Relaxed structures: Cs3Bi2

The amount of Sn in Cs3Bi2 was varied, by putting it in place of one Bi atom in cells of 20 and 10 atoms. In each cell the atoms and the lattice relaxed.

Cs3Bi2 (C2/c), relaxed in r2SCAN:
{"group": "C2/c", "cell": {"a": 10.148, "b": 10.536, "c": 10.266, "beta": 105.28}, "sites": [["Bi", "8f", 0.0942, 0.2135, 0.162], ["Cs", "4e", 0, 0.1552, 0.75], ["Cs", "8f", 0.2086, 0.4527, 0.4812]]}

Sn substituting for Bi in Cs3Bi2 (C2/c), 12.5% Sn, relaxed in r2SCAN:
20
Lattice="-10.2326 0.0055 0.0584 0.0048 -10.4796 0.0693 2.3551 5.1742 9.8734" pbc="T T T"
Cs -2.141 -5.725 0.234
Cs -7.361 -0.422 0.163
Bi -9.715 -8.257 1.735
Sn -4.729 -3.085 1.678
Cs -0.689 -1.585 2.479
Cs -5.838 -7.085 2.583
Bi -6.932 -3.039 3.344
Bi -1.933 -8.246 3.386
Cs 0.811 -5.773 4.8
Cs -4.243 -0.475 4.926
Cs -8.707 0.496 5.207
Cs -3.51 -4.855 5.316
Bi -0.856 -2.267 6.578
Bi -5.972 2.982 6.589
Cs -1.97 1.624 7.421
Cs -7.222 -3.654 7.501
Bi 1.846 2.961 8.285
Bi -3.216 -2.179 8.408
Cs -0.529 -4.749 9.706
Cs -5.823 0.33 9.673

Sn substituting for Bi in Cs3Bi2 (C2/c), 12.5% Sn, relaxed in PBEsol:
20
Lattice="-9.9998 0.0075 0.0298 0.007 -10.2827 0.0769 2.3267 5.0678 9.6436" pbc="T T T"
Cs -2.084 -5.616 0.24
Cs -7.169 -0.429 0.161
Sn -4.592 -3.048 1.599
Bi -9.472 -8.119 1.656
Cs -0.67 -1.564 2.421
Cs -5.703 -6.926 2.516
Bi -1.901 -8.11 3.325
Bi -6.797 -2.992 3.274
Cs 0.798 -5.671 4.693
Cs -4.148 -0.486 4.784
Cs -8.473 0.478 5.053
Cs -3.411 -4.745 5.168
Bi -0.792 -2.221 6.415
Bi -5.791 2.932 6.401
Cs -1.914 1.591 7.24
Cs -7.022 -3.593 7.308
Bi 1.807 2.908 8.102
Bi -3.135 -2.119 8.225
Cs -5.676 0.333 9.443
Cs -0.513 -4.674 9.481

Sn substituting for Bi in Cs3Bi2 (C2/c), 25% Sn, relaxed in r2SCAN:
10
Lattice="5.18 -5.1854 0.0514 5.1542 5.159 -0.1084 -2.7836 -0.1414 9.9573" pbc="T T T"
Cs 2.957 -0.428 0.102
Sn 5.557 -3.101 1.652
Cs 4.411 3.341 2.418
Bi 3.307 -3.004 3.302
Cs 6.071 -0.542 4.879
Cs 1.584 0.36 5.229
Bi 4.297 2.877 6.505
Cs 3.164 -3.614 7.474
Bi 1.921 2.975 8.349
Cs 4.484 0.296 9.592

Sn substituting for Bi in Cs3Bi2 (C2/c), 25% Sn, relaxed in PBEsol:
10
Lattice="5.0648 -5.0898 0.0609 5.0394 5.0637 -0.1279 -2.7327 -0.1703 9.7176" pbc="T T T"
Cs 2.923 -0.421 0.134
Sn 5.439 -3.106 1.582
Cs 4.287 3.275 2.344
Bi 3.196 -2.984 3.246
Cs 5.913 -0.556 4.731
Cs 1.555 0.345 5.086
Bi 4.225 2.822 6.329
Cs 3.1 -3.561 7.299
Bi 1.871 2.943 8.153
Cs 4.348 0.262 9.35
